Relaxed structures: Sn2Ge5Si

The amount of As in Sn2Ge5Si was varied, by putting it in place of one Sn atom (next to 2 Ge and 2 Si) in cells of 32 and 16 atoms. In each cell the atoms and the lattice relaxed.

Sn2Ge5Si (Pm), relaxed in r2SCAN (our DFT code):
{"group": "Pm", "cell": {"a": 6.837, "b": 4.133, "c": 7.164, "beta": 90.04}, "sites": [["Ge", "1a", 0.0763, 0, 0.3241], ["Ge", "1a", 0.5411, 0, 0.6618], ["Ge", "1b", 0.0685, 0.5, 0.843], ["Ge", "1b", 0.4293, 0.5, 0.8244], ["Ge", "1b", 0.9573, 0.5, 0.1672], ["Si", "1a", 0.4302, 0, 0.3434], ["Sn", "1a", 0.9295, 0, 0.6651], ["Sn", "1b", 0.5679, 0.5, 0.1711]]}

Sn2Ge5Si (Pm), relaxed in PBEsol (our DFT code):
{"group": "Pm", "cell": {"a": 6.817, "b": 4.129, "c": 7.155, "beta": 90.04}, "sites": [["Ge", "1a", 0.0761, 0, 0.324], ["Ge", "1a", 0.5408, 0, 0.6618], ["Ge", "1b", 0.0684, 0.5, 0.843], ["Ge", "1b", 0.4299, 0.5, 0.8245], ["Ge", "1b", 0.9572, 0.5, 0.1675], ["Si", "1a", 0.4304, 0, 0.3432], ["Sn", "1a", 0.9293, 0, 0.6648], ["Sn", "1b", 0.5679, 0.5, 0.1712]]}

Sn2Ge5Si (Pm), relaxed in HSE06 (our DFT code):
{"group": "Pm", "cell": {"a": 6.834, "b": 4.135, "c": 7.168, "beta": 90.05}, "sites": [["Ge", "1a", 0.0761, 0, 0.3244], ["Ge", "1a", 0.5414, 0, 0.6617], ["Ge", "1b", 0.0681, 0.5, 0.8428], ["Ge", "1b", 0.4295, 0.5, 0.8245], ["Ge", "1b", 0.9569, 0.5, 0.1674], ["Si", "1a", 0.4306, 0, 0.3429], ["Sn", "1a", 0.9298, 0, 0.6651], ["Sn", "1b", 0.5675, 0.5, 0.1711]]}

Sn2Ge5Si (Pm), relaxed in LDA (CP2K):
{"group": "Pm", "cell": {"a": 6.724, "b": 4.068, "c": 7.046, "beta": 90.02}, "sites": [["Ge", "1a", 0.0752, 0, 0.3245], ["Ge", "1a", 0.542, 0, 0.6622], ["Ge", "1b", 0.0683, 0.5, 0.8427], ["Ge", "1b", 0.4297, 0.5, 0.8245], ["Ge", "1b", 0.9565, 0.5, 0.1673], ["Si", "1a", 0.4307, 0, 0.3425], ["Sn", "1a", 0.9299, 0, 0.6655], ["Sn", "1b", 0.5678, 0.5, 0.1706]]}

As substituting for Sn (next to 2 Ge and 2 Si) in Sn2Ge5Si (Pm), 12.5% As, relaxed in r2SCAN (our DFT code):
32
Lattice="-6.8304 0 -7.1518 6.8118 0 -7.1341 -6.8211 -8.2332 -0.0088" pbc="T T T"
Ge -6.286 -8.208 -11.99
Si -3.863 -4.207 -11.895
Ge -3.139 -8.186 -9.595
Ge -3.139 -4.164 -9.595
Sn -7.304 -4.111 -9.555
Sn -0.492 -4.117 -9.515
Ge -3.131 -0.009 -9.543
Sn -0.483 -0.006 -9.546
Ge -10.716 -6.175 -8.365
Ge -3.941 -6.175 -8.385
Ge -3.897 -2.089 -8.432
Ge 2.924 -2.027 -8.423
Ge -6.414 -6.175 -8.26
Ge -6.356 -2.063 -8.273
Ge 0.465 -2.054 -8.264
Ge 0.462 -6.175 -8.247
Ge -7.101 -2.041 -5.954
As -9.794 -6.175 -5.931
Ge -7.173 -6.175 -5.928
Sn -2.975 -6.175 -5.914
Ge -0.32 -6.175 -5.944
Ge -0.28 -2.075 -5.945
Sn 3.878 -2.07 -5.931
Sn -2.943 -2.047 -5.94
Si -10.675 -8.143 -4.761
Ge -6.334 -4.102 -4.82
Ge 0.545 -4.141 -4.838
Ge 0.487 -0.015 -4.812
Si -3.917 -4.108 -4.672
Si 2.904 -0.009 -4.663
Ge -3.122 -4.107 -2.4
Sn -0.483 0.001 -2.372

As substituting for Sn (next to 2 Ge and 2 Si) in Sn2Ge5Si (Pm), 12.5% As, relaxed in PBEsol (our DFT code):
32
Lattice="-6.8087 0 -7.134 6.7954 0 -7.1214 -6.802 -8.2243 -0.0063" pbc="T T T"
Ge -6.258 -8.198 -11.965
Si -3.839 -4.201 -11.874
Ge -3.127 -8.173 -9.574
Ge -3.127 -4.164 -9.574
Sn -7.28 -4.103 -9.539
Sn -0.487 -4.114 -9.492
Ge -3.118 -0.01 -9.519
Sn -0.478 -0.009 -9.533
Ge -3.932 -6.168 -8.363
Ge -3.878 -2.091 -8.414
Ge 2.924 -2.021 -8.408
Ge -10.669 -6.168 -8.336
Ge -6.336 -2.062 -8.253
Ge -6.403 -6.168 -8.244
Ge 0.47 -6.168 -8.225
Ge 0.466 -2.05 -8.246
As -9.758 -6.168 -5.917
Ge -7.162 -6.168 -5.915
Sn -2.967 -6.168 -5.897
Ge -0.32 -6.168 -5.928
Sn -2.933 -2.053 -5.923
Ge -0.277 -2.076 -5.93
Sn 3.869 -2.059 -5.916
Ge -7.079 -2.036 -5.936
Si -10.634 -8.136 -4.753
Ge -6.325 -4.099 -4.808
Ge 0.551 -4.138 -4.831
Ge 0.477 -0.013 -4.802
Si -3.912 -4.107 -4.659
Si 2.89 -0.005 -4.653
Sn -7.282 -8.222 -2.37
Ge -3.111 -4.102 -2.391

As substituting for Sn (next to 2 Ge and 2 Si) in Sn2Ge5Si (Pm), 12.5% As, relaxed in HSE06 (our DFT code):
32
Lattice="-6.8242 0 -7.1607 6.8075 0 -7.1449 -6.8159 -8.2391 -0.0079" pbc="T T T"
Ge -6.279 -8.214 -12.003
Si -3.854 -4.21 -11.91
Ge -3.133 -8.192 -9.606
Ge -3.133 -4.166 -9.606
Sn -7.295 -4.113 -9.569
Ge -3.126 -0.009 -9.559
Sn -0.479 -0.006 -9.561
Sn -0.489 -4.121 -9.528
Ge -10.701 -6.179 -8.375
Ge -3.936 -6.179 -8.393
Ge -3.89 -2.089 -8.442
Ge 2.926 -2.031 -8.434
Ge -6.413 -6.179 -8.272
Ge 0.462 -6.179 -8.259
Ge -6.353 -2.064 -8.284
Ge 0.463 -2.056 -8.277
Ge -0.321 -6.179 -5.951
Ge -0.282 -2.077 -5.953
Ge -7.098 -2.042 -5.96
As -9.785 -6.179 -5.939
Ge -7.172 -6.179 -5.935
Sn -2.975 -6.179 -5.921
Sn 3.873 -2.072 -5.939
Sn -2.943 -2.048 -5.947
Si -10.661 -8.149 -4.765
Ge -6.332 -4.105 -4.824
Ge 0.545 -4.145 -4.843
Ge 0.484 -0.015 -4.816
Si -3.912 -4.111 -4.683
Si 2.904 -0.009 -4.675
Sn -7.296 -8.238 -2.383
Ge -3.118 -4.11 -2.406

As substituting for Sn (next to 2 Ge and 2 Si) in Sn2Ge5Si (Pm), 12.5% As, relaxed in LDA (CP2K):
32
Lattice="-6.7119 0 -7.031 6.7015 0 -7.0213 -6.7067 -8.1082 -0.0049" pbc="T T T"
Ge -6.181 -8.086 -11.789
Si -3.788 -4.129 -11.697
Ge -3.073 -8.063 -9.427
Ge -3.073 -4.099 -9.427
Sn -0.474 -4.056 -9.357
Sn -7.175 -4.047 -9.396
Ge -3.067 -0.011 -9.381
Sn -0.468 -0.007 -9.391
Ge -3.825 -2.057 -8.288
Ge 2.882 -1.997 -8.283
Ge -10.522 -6.081 -8.224
Ge -3.868 -6.081 -8.242
Ge -6.306 -6.081 -8.131
Ge 0.461 -6.081 -8.114
Ge -6.248 -2.032 -8.138
Ge 0.458 -2.022 -8.133
Ge -6.985 -2.01 -5.854
As -9.62 -6.081 -5.836
Ge -7.053 -6.081 -5.834
Sn -2.921 -6.081 -5.816
Ge -0.314 -6.081 -5.846
Sn -2.892 -2.023 -5.84
Ge -0.279 -2.044 -5.849
Sn 3.815 -2.031 -5.835
Ge 0.531 -4.076 -4.758
Si -10.49 -8.034 -4.675
Ge -6.238 -4.041 -4.737
Ge 0.469 -0.013 -4.732
Si -3.849 -4.05 -4.598
Si 2.857 -0.004 -4.593
Ge -3.062 -4.044 -2.355
Sn -7.176 -8.106 -2.336

As substituting for Sn (next to 2 Ge and 2 Si) in Sn2Ge5Si (Pm), 25% As, relaxed in r2SCAN (our DFT code):
16
Lattice="-6.7568 4.0892 -0.0258 6.7568 4.0892 0.0258 -0.0274 4.0892 -7.1902" pbc="T T T"
Sn -2.942 6.134 -5.989
Ge -0.304 6.134 -6.018
As 3.794 6.134 -5.937
Ge -0.36 10.223 -5.934
Ge 0.501 4.121 -4.849
Ge 0.501 8.147 -4.849
Si -3.835 8.25 -4.756
Si 2.922 8.107 -4.73
Ge -3.112 4.051 -2.465
Sn -0.476 4.076 -2.406
Ge 3.645 4.128 -2.44
Sn -0.476 8.191 -2.406
Ge -3.802 6.134 -1.293
Ge 2.846 6.134 -1.231
Ge 0.503 2.045 -1.133
Ge 0.377 6.134 -1.087

As substituting for Sn (next to 2 Ge and 2 Si) in Sn2Ge5Si (Pm), 25% As, relaxed in PBEsol (our DFT code):
16
Lattice="-6.733 4.0847 -0.0201 6.733 4.0847 0.0201 -0.0212 4.0847 -7.1767" pbc="T T T"
Sn -2.928 6.127 -5.973
Ge -0.299 6.127 -6.007
As 3.781 6.127 -5.93
Ge -0.364 10.212 -5.922
Ge 0.498 4.114 -4.843
Ge 0.498 8.14 -4.843
Si 2.915 8.101 -4.726
Si -3.818 8.238 -4.746
Ge -3.098 4.039 -2.456
Sn -0.468 4.063 -2.405
Ge 3.635 4.131 -2.436
Sn -0.468 8.191 -2.405
Ge -3.761 6.127 -1.279
Ge 2.826 6.127 -1.226
Ge 0.52 2.042 -1.127
Ge 0.36 6.127 -1.088

As substituting for Sn (next to 2 Ge and 2 Si) in Sn2Ge5Si (Pm), 25% As, relaxed in HSE06 (our DFT code):
16
Lattice="-6.7449 4.0933 -0.0258 6.7449 4.0933 0.0258 -0.0272 4.0933 -7.2034" pbc="T T T"
Sn -2.94 6.14 -5.998
Ge -0.305 6.14 -6.03
As 3.785 6.14 -5.95
Ge -0.366 10.233 -5.943
Ge 0.497 4.125 -4.857
Ge 0.497 8.155 -4.857
Si -3.823 8.259 -4.765
Si 2.922 8.114 -4.739
Ge -3.106 4.053 -2.47
Sn -0.472 4.078 -2.412
Ge 3.639 4.133 -2.444
Sn -0.472 8.202 -2.412
Ge -3.785 6.14 -1.293
Ge 2.84 6.14 -1.23
Ge 0.504 2.047 -1.137
Ge 0.368 6.14 -1.091

As substituting for Sn (next to 2 Ge and 2 Si) in Sn2Ge5Si (Pm), 25% As, relaxed in LDA (CP2K):
16
Lattice="-6.6492 4.0324 -0.0153 6.6492 4.0324 0.0153 -0.0163 4.0324 -7.0635" pbc="T T T"
Sn -2.881 6.049 -5.88
Ge -0.292 6.049 -5.904
As 3.735 6.049 -5.847
Ge -0.354 10.081 -5.841
Ge 0.488 4.055 -4.764
Ge 0.488 8.043 -4.764
Si 2.878 8.013 -4.653
Si -3.771 8.116 -4.668
Ge -3.047 3.995 -2.408
Sn -0.458 4.017 -2.362
Ge 3.602 4.07 -2.392
Sn -0.458 8.08 -2.362
Ge -3.736 6.049 -1.26
Ge 2.807 6.049 -1.213
Ge 0.496 2.016 -1.11
Ge 0.374 6.049 -1.081
